Relaxed structures: GaAs

Biaxial strain was applied to GaAs in the (001) plane. Positive strain is tensile. The atoms and the rest of the lattice relaxed, so that the only stress is the imposed one.

GaAs (Pa-3), relaxed in PBEsol+D3 (GPAW):
{"group": "Pa-3", "cell": {"a": 6.921}, "sites": [["As", "8c", 0.1395, 0.6395, 0.8605], ["Ga", "8c", 0.1574, 0.1574, 0.1574]]}

GaAs (Pa-3), relaxed in GAM (VASP):
{"group": "Pa-3", "cell": {"a": 7.198}, "sites": [["As", "8c", 0.144, 0.644, 0.856], ["Ga", "8c", 0.1586, 0.1586, 0.1586]]}

GaAs (Pa-3), relaxed in r2SCAN+D3(BJ)-ATM (our DFT code):
{"group": "Pa-3", "cell": {"a": 6.929}, "sites": [["As", "8c", 0.1423, 0.6423, 0.8577], ["Ga", "8c", 0.1569, 0.1569, 0.1569]]}

GaAs (Pa-3), relaxed in r2SCANh (our DFT code):
{"group": "Pa-3", "cell": {"a": 6.942}, "sites": [["As", "8c", 0.1423, 0.6423, 0.8577], ["Ga", "8c", 0.1578, 0.1578, 0.1578]]}

GaAs (Pa-3), relaxed in HSE06 (our DFT code):
{"group": "Pa-3", "cell": {"a": 6.963}, "sites": [["As", "8c", 0.1412, 0.6412, 0.8588], ["Ga", "8c", 0.1585, 0.1585, 0.1585]]}

GaAs (Pa-3), +0.8% biaxial strain in the (001) plane, relaxed in r2SCAN (our DFT code):
{"group": "Pbca", "cell": {"a": 6.931, "b": 7.017, "c": 7.017}, "sites": [["As", "8c", 0.1431, 0.642, 0.8574], ["Ga", "8c", 0.1579, 0.1576, 0.1577]]}

GaAs (Pa-3), +0.8% biaxial strain in the (001) plane, relaxed in PBEsol (our DFT code):
{"group": "Pbca", "cell": {"a": 6.891, "b": 6.982, "c": 6.982}, "sites": [["As", "8c", 0.1404, 0.6391, 0.8601], ["Ga", "8c", 0.1587, 0.1583, 0.1585]]}

GaAs (Pa-3), +0.8% biaxial strain in the (001) plane, relaxed in GAM (VASP):
{"group": "Pbca", "cell": {"a": 7.173, "b": 7.256, "c": 7.256}, "sites": [["As", "8c", 0.1446, 0.6435, 0.856], ["Ga", "8c", 0.1591, 0.1593, 0.1589]]}

GaAs (Pa-3), +0.8% biaxial strain in the (001) plane, relaxed in r2SCAN+D3(BJ)-ATM (our DFT code):
{"group": "Pbca", "cell": {"a": 6.898, "b": 6.984, "c": 6.984}, "sites": [["As", "8c", 0.143, 0.6418, 0.8576], ["Ga", "8c", 0.1574, 0.1572, 0.1573]]}

GaAs (Pa-3), +0.8% biaxial strain in the (001) plane, relaxed in r2SCANh (our DFT code):
{"group": "Pbca", "cell": {"a": 6.917, "b": 6.997, "c": 6.997}, "sites": [["As", "8c", 0.1434, 0.6423, 0.8572], ["Ga", "8c", 0.1576, 0.1575, 0.1576]]}

GaAs (Pa-3), +0.8% biaxial strain in the (001) plane, relaxed in HSE06 (our DFT code):
{"group": "Pbca", "cell": {"a": 6.936, "b": 7.018, "c": 7.018}, "sites": [["As", "8c", 0.1424, 0.6412, 0.8582], ["Ga", "8c", 0.1583, 0.1581, 0.1582]]}

GaAs (Pa-3), +1.6% biaxial strain in the (001) plane, relaxed in r2SCAN (our DFT code):
{"group": "Pbca", "cell": {"a": 6.904, "b": 7.072, "c": 7.072}, "sites": [["As", "8c", 0.1437, 0.6416, 0.8574], ["Ga", "8c", 0.1582, 0.1581, 0.1581]]}

GaAs (Pa-3), +1.6% biaxial strain in the (001) plane, relaxed in PBEsol (our DFT code):
{"group": "Pbca", "cell": {"a": 6.859, "b": 7.038, "c": 7.038}, "sites": [["As", "8c", 0.1411, 0.6383, 0.8601], ["Ga", "8c", 0.1591, 0.1588, 0.1589]]}

GaAs (Pa-3), +1.6% biaxial strain in the (001) plane, relaxed in GAM (VASP):
{"group": "Pbca", "cell": {"a": 7.152, "b": 7.314, "c": 7.314}, "sites": [["As", "8c", 0.1452, 0.643, 0.8559], ["Ga", "8c", 0.1593, 0.1603, 0.1591]]}

GaAs (Pa-3), +1.6% biaxial strain in the (001) plane, relaxed in r2SCAN+D3(BJ)-ATM (our DFT code):
{"group": "Pbca", "cell": {"a": 6.871, "b": 7.04, "c": 7.04}, "sites": [["As", "8c", 0.1437, 0.6414, 0.8576], ["Ga", "8c", 0.1578, 0.1576, 0.1578]]}

GaAs (Pa-3), +1.6% biaxial strain in the (001) plane, relaxed in r2SCANh (our DFT code):
{"group": "Pbca", "cell": {"a": 6.891, "b": 7.053, "c": 7.053}, "sites": [["As", "8c", 0.1441, 0.6419, 0.8571], ["Ga", "8c", 0.1579, 0.158, 0.158]]}

GaAs (Pa-3), +1.6% biaxial strain in the (001) plane, relaxed in HSE06 (our DFT code):
{"group": "Pbca", "cell": {"a": 6.908, "b": 7.074, "c": 7.074}, "sites": [["As", "8c", 0.143, 0.6407, 0.8582], ["Ga", "8c", 0.1586, 0.1586, 0.1586]]}

GaAs (Pa-3), +2.4% biaxial strain in the (001) plane, relaxed in r2SCAN (our DFT code):
{"group": "Pbca", "cell": {"a": 6.879, "b": 7.128, "c": 7.128}, "sites": [["As", "8c", 0.1444, 0.641, 0.8575], ["Ga", "8c", 0.1586, 0.1587, 0.1585]]}

GaAs (Pa-3), +2.4% biaxial strain in the (001) plane, relaxed in PBEsol (our DFT code):
{"group": "Pbca", "cell": {"a": 6.812, "b": 7.093, "c": 7.093}, "sites": [["As", "8c", 0.1418, 0.6372, 0.8607], ["Ga", "8c", 0.1598, 0.159, 0.1598]]}

GaAs (Pa-3), +2.4% biaxial strain in the (001) plane, relaxed in PBEsol+D3 (GPAW):
{"group": "Pbca", "cell": {"a": 6.798, "b": 7.086, "c": 7.086}, "sites": [["As", "8c", 0.1417, 0.6371, 0.8608], ["Ga", "8c", 0.1588, 0.158, 0.1591]]}

GaAs (Pa-3), +2.4% biaxial strain in the (001) plane, relaxed in GAM (VASP):
{"group": "Pbca", "cell": {"a": 7.132, "b": 7.371, "c": 7.371}, "sites": [["As", "8c", 0.1458, 0.6425, 0.8559], ["Ga", "8c", 0.1597, 0.1613, 0.1592]]}

GaAs (Pa-3), +2.4% biaxial strain in the (001) plane, relaxed in r2SCAN+D3(BJ)-ATM (our DFT code):
{"group": "Pbca", "cell": {"a": 6.844, "b": 7.095, "c": 7.095}, "sites": [["As", "8c", 0.1443, 0.6409, 0.8576], ["Ga", "8c", 0.1581, 0.1582, 0.1582]]}

GaAs (Pa-3), +2.4% biaxial strain in the (001) plane, relaxed in r2SCANh (our DFT code):
{"group": "Pbca", "cell": {"a": 6.866, "b": 7.108, "c": 7.108}, "sites": [["As", "8c", 0.1447, 0.6414, 0.8572], ["Ga", "8c", 0.1583, 0.1586, 0.1584]]}

GaAs (Pa-3), +2.4% biaxial strain in the (001) plane, relaxed in HSE06 (our DFT code):
{"group": "Pbca", "cell": {"a": 6.882, "b": 7.13, "c": 7.13}, "sites": [["As", "8c", 0.1437, 0.6402, 0.8582], ["Ga", "8c", 0.159, 0.1592, 0.159]]}

GaAs (Pa-3), +2.4% biaxial strain in the (001) plane, relaxed in LDA (CP2K):
{"group": "Pbca", "cell": {"a": 6.775, "b": 7.049, "c": 7.049}, "sites": [["As", "8c", 0.1412, 0.6368, 0.8611], ["Ga", "8c", 0.1604, 0.1598, 0.1602]]}

GaAs (Pa-3), +2.4% biaxial strain in the (001) plane, other dimensions held, relaxed in r2SCAN (our DFT code):
{"group": "Pbca", "cell": {"a": 6.961, "b": 7.128, "c": 7.128}, "sites": [["As", "8c", 0.144, 0.6419, 0.8571], ["Ga", "8c", 0.1589, 0.1589, 0.1587]]}

GaAs (Pa-3), +2.4% biaxial strain in the (001) plane, other dimensions held, relaxed in PBEsol (our DFT code):
{"group": "Pbca", "cell": {"a": 6.927, "b": 7.093, "c": 7.093}, "sites": [["As", "8c", 0.1411, 0.6387, 0.8601], ["Ga", "8c", 0.1599, 0.1598, 0.1598]]}

GaAs (Pa-3), +2.4% biaxial strain in the (001) plane, other dimensions held, relaxed in GAM (VASP):
{"group": "Pbca", "cell": {"a": 7.199, "b": 7.371, "c": 7.371}, "sites": [["As", "8c", 0.1455, 0.643, 0.8558], ["Ga", "8c", 0.16, 0.1613, 0.1597]]}

GaAs (Pa-3), +2.4% biaxial strain in the (001) plane, other dimensions held, relaxed in r2SCAN+D3(BJ)-ATM (our DFT code):
{"group": "Pbca", "cell": {"a": 6.929, "b": 7.095, "c": 7.095}, "sites": [["As", "8c", 0.1439, 0.6417, 0.8573], ["Ga", "8c", 0.1585, 0.1585, 0.1584]]}

GaAs (Pa-3), +2.4% biaxial strain in the (001) plane, other dimensions held, relaxed in r2SCANh (our DFT code):
{"group": "Pbca", "cell": {"a": 6.941, "b": 7.108, "c": 7.108}, "sites": [["As", "8c", 0.1443, 0.6421, 0.8569], ["Ga", "8c", 0.1586, 0.1588, 0.1586]]}

GaAs (Pa-3), +2.4% biaxial strain in the (001) plane, other dimensions held, relaxed in HSE06 (our DFT code):
{"group": "Pbca", "cell": {"a": 6.963, "b": 7.13, "c": 7.13}, "sites": [["As", "8c", 0.1432, 0.641, 0.8579], ["Ga", "8c", 0.1593, 0.1595, 0.1592]]}
